Cubic Pt4Si3Ge5 from first principles

This crystal was modelled from NiSi2 (Fm-3m) by replacing Ni by Pt, then replacing 62.5% of the Si by Ge in an ordered pattern.

Method
r2SCAN: meta-GGA DFT (our DFT code), gave the structure
HSE06: hybrid DFT (our DFT code), relaxed for itself
PBEsol: plane-wave DFT (our DFT code), relaxed for itself
SevenNet-l3i5: machine-learned potential, relaxed for itself

Computing times, on virtual CPUs of a shared AMD EPYC server
Method | k-points | One run
r2SCAN (our DFT code) | 6×6×6 | 73 s on 1 CPU
r2SCAN (VASP) | 6×6×6 | not given
PBEsol (our DFT code) | 6×6×6 | 39 s on 1 CPU
rMS-RPBEl (VASP) | 6×6×6 | not given
TPSS (VASP) | 6×6×6 | not given
HSE06 (our DFT code) | 6×6×6 | 1.8 min on 8 CPUs
SevenNet-l3i5 | n/a | under 1 s on 1 CPU
One run is the wall time to compute the 12-atom cell from scratch, at fixed geometry with those k-points, plus any analysis of its bands, orbitals and charges, which differs between methods.

HSE06 tends to make a metal's bands too wide and its moments too large, so a GGA is often nearer to measurement. The density of states is a broadened average over interpolated bands, and can be 20% or more from the value at the Fermi level itself.

Structure
data_Pt4Si3Ge5
_symmetry_space_group_name_H-M 'P-43m'
_symmetry_Int_Tables_number 215
_cell_length_a 5.925
_cell_length_b 5.925
_cell_length_c 5.925
_cell_angle_alpha 90
_cell_angle_beta 90
_cell_angle_gamma 90
loop_
_atom_site_label
_atom_site_fract_x
_atom_site_fract_y
_atom_site_fract_z
Ge1 0 0 0.5
Ge2 0.5 0.5 0.5
Si1 0 0.5 0.5
Ge3 0 0 0
Pt1 0.2555 0.2555 0.7445

Stability
At 0 K, r2SCAN finds no imaginary vibration at the zone centre.

Properties
Method | Formation energy (eV/atom) | Volume per atom (Å³) | Bulk modulus (GPa) | Density of states within 0.4 eV of E_F (states/eV per atom)
r2SCAN | −0.305 | 17.33 | n/a | 0.33
HSE06 | −0.391 | 17.19 | 148 | 0.29
PBEsol | −0.387 | 17.23 | 142 | 0.37
SevenNet-l3i5 | −0.377 | 17.34 | 124 | n/a

It has no band gap in r2SCAN. It has none in HSE06 either.